Magnetic moments of Nd3FeGaSe7 (P63)

The starting structure is Materials Project mp-1192755.

VASP relaxed the atoms and the lattice in PBE, with PBE PAW potentials (Fe_pv, Ga_d, Se, Nd_3), a 520 eV cutoff, Gaussian smearing of 0.05 eV and 3×4×3 k-points along the computed cell's own vectors. The spins are collinear and spin–orbit coupling is left out, so no moment has an orbital part. An atom's moment is the part within a sphere round it, so the atoms' moments needn't add up to the cell's. In a test, such moments on V to Ni lay typically 0.2 to 0.4 μB from measured ordered moments. In a test, a search of spin orders like the one below ended with antiparallel spins for three in four known antiferromagnets, and with parallel ones for seven in eight ferromagnets.

Computing times, on virtual CPUs of a shared server
Method | k-points | Work | Runs | Total CPU time
PBE (VASP) | 3×4×3 | 1 cell of 24 atoms, relaxed | 13 | 14 h
A total includes any relaxation, mostly from another method's geometry, and further runs for band edges, spin states, other properties or references, whose cells and meshes can differ.

The 4f electrons of Nd are frozen in the core, as in Nd³⁺, so no computed moment includes theirs. By Hund's rules the free ion has 3.27 μB, from spin and orbit together, and a crystal's field can lower that. The PBE formation energy is against the pure elements, each relaxed by the same method. It includes the fitted corrections of Wang et al. (2021) that the Materials Project uses: −0.472 eV for each Se. In a test on known compounds, such values lay typically 0.05 eV per atom from measured enthalpies, and over 0.18 in one case of ten. It doesn't show whether the crystal is stable against other compounds.

The crystal is hexagonal (P63). Its 24-atom cell in JSON:
{"lattice_angstrom": [[10.3241, 0.0, -0.0255], [0.0, 6.5255, 0.0], [-5.1399, 0.0, 8.9537]], "species": ["Fe", "Fe", "Ga", "Ga", "Se", "Se", "Se", "Se", "Se", "Se", "Se", "Se", "Se", "Se", "Se", "Se", "Se", "Se", "Nd", "Nd", "Nd", "Nd", "Nd", "Nd"], "fractional": [[0.0, 0.5069, 0.0], [0.0, 0.0069, 0.0], [0.3333, 0.9027, 0.6667], [0.6667, 0.4027, 0.3333], [0.5644, 0.5503, 0.4789], [0.9145, 0.5503, 0.4356], [0.5211, 0.5503, 0.0855], [0.4356, 0.0503, 0.5211], [0.0855, 0.0503, 0.5644], [0.4789, 0.0503, 0.9145], [0.3333, 0.5334, 0.6667], [0.6667, 0.0334, 0.3333], [0.1335, 0.7413, 0.8987], [0.7652, 0.7413, 0.8665], [0.1013, 0.7413, 0.2348], [0.8665, 0.2413, 0.1013], [0.2348, 0.2413, 0.1335], [0.8987, 0.2413, 0.7652], [0.8419, 0.821, 0.6251], [0.7832, 0.821, 0.1581], [0.3749, 0.821, 0.2168], [0.1581, 0.321, 0.3749], [0.2168, 0.321, 0.8419], [0.6251, 0.321, 0.7832]]}

Spin moments in μB, without the 4f electrons of Nd, in the same order of atoms:
PBE: 3.12 −3.12 0.00 0.00 0.00 0.00 0.00 0.00 0.00 0.00 0.00 0.00 0.01 0.01 0.01 −0.01 −0.01 −0.01 0.01 0.01 0.01 −0.01 −0.01 −0.01

Property | Method and value
Net spin moment of the 24-atom cell, without the 4f electrons of Nd | PBE gives 0.00 μB
Formation energy | PBE gives −1.595 eV/atom
Volume | PBE gives 25.10 Å³ per atom

In PBE the state given has antiparallel spins that cancel, and no gap or one of under 0.1 eV. Its spins started with sizes of 5 μB on Fe. The crystal was first relaxed from a start with parallel spins, and one other pattern of signs was then tried at that geometry. That lay 26 meV per atom of Fe below the first state, so it was relaxed in its turn and is the one given. The first had parallel spins, with a net moment of 8.00 μB for this cell. An order that wasn't tried may lie lower. The relaxation kept the symmetry of the atoms and their starting spins. Any distortions of under 0.02 Å were then averaged out. The crystal started in the space group P21 and ended in P63. That change may belong to this one state at 0 K, and need not be seen in a sample.

The measured lattice constant a is 10.2453 Å (Yin et al., 2013; the middle of 3 reports), while PBE gives 10.324 Å. The measured lattice constant c is 6.4076 Å (Yin et al., 2013; the middle of 3 reports), while PBE gives 6.526 Å.